Relaxed structures: PbSn3O4

Sheets with different numbers of (001) layers were taken from layered PbSn3O4, stacked as in the bulk. Each sheet stands free in vacuum, and its atoms and in-plane lattice relaxed.

PbSn3O4 (P4mm), relaxed in PBE+D3(BJ) (VASP):
{"group": "P4mm", "cell": {"a": 5.486, "c": 4.838}, "sites": [["O", "4d", 0.2539, 0.2539, 0.0073], ["Pb", "1a", 0, 0, 0.7334], ["Sn", "1b", 0.5, 0.5, 0.7677], ["Sn", "2c", 0, 0.5, 0.2348]]}

A sheet of PbSn3O4 (P4mm), 1 layer, relaxed in PBE+D3(BJ) (VASP):
8
Lattice="5.4585 0 0 0 5.4585 0 0 0 15.4262" pbc="T T F"
Sn 2.729 0 6.453
Sn 0 2.729 6.453
O 1.385 1.385 7.624
O 4.074 1.385 7.624
O 1.385 4.074 7.624
O 4.074 4.074 7.624
Sn 2.729 2.729 8.765
Pb 0 0 8.924

A sheet of PbSn3O4 (P4mm), 2 layers, relaxed in PBE+D3(BJ) (VASP):
16
Lattice="5.4719 0 0 0 5.4719 0 0 0 20.265" pbc="T T F"
Sn 2.736 0 6.416
Sn 0 2.736 6.416
O 1.391 1.391 7.577
O 4.081 1.391 7.577
O 1.391 4.081 7.577
O 4.081 4.081 7.577
Sn 2.736 2.736 8.711
Pb 0 0 8.862
Sn 2.736 0 11.351
Sn 0 2.736 11.351
O 1.386 1.386 12.508
O 4.086 1.386 12.508
O 1.386 4.086 12.508
O 4.086 4.086 12.508
Sn 2.736 2.736 13.637
Pb 0 0 13.804

A sheet of PbSn3O4 (P4mm), 3 layers, relaxed in PBE+D3(BJ) (VASP):
24
Lattice="5.477 0 0 0 5.477 0 0 0 25.1038" pbc="T T F"
Sn 2.739 0 6.39
Sn 0 2.739 6.39
O 1.393 1.393 7.55
O 4.084 1.393 7.55
O 1.393 4.084 7.55
O 4.084 4.084 7.55
Sn 2.739 2.739 8.683
Pb 0 0 8.834
Sn 2.739 0 11.313
Sn 0 2.739 11.313
O 1.391 1.391 12.462
O 4.086 1.391 12.462
O 1.391 4.086 12.462
O 4.086 4.086 12.462
Sn 2.739 2.739 13.585
Pb 0 0 13.744
Sn 2.739 0 16.218
Sn 0 2.739 16.218
O 1.388 1.388 17.374
O 4.089 1.388 17.374
O 1.388 4.089 17.374
O 4.089 4.089 17.374
Sn 2.739 2.739 18.502
Pb 0 0 18.669
